Relaxed structures: SiSn

In SiSn, every Sn atom was replaced by Ti, Ge, Ta or Pb. Each began in the structure of SiSn, and the atoms and the lattice relaxed within its symmetry.

SiPb (I-4m2), unstable to distortion according to a learned potential, relaxed in PBE (VASP):
{"group": "I-4m2", "cell": {"a": 5.567, "c": 3.188}, "sites": [["Pb", "2c", 0, 0.5, 0.25], ["Si", "2a", 0, 0, 0]]}
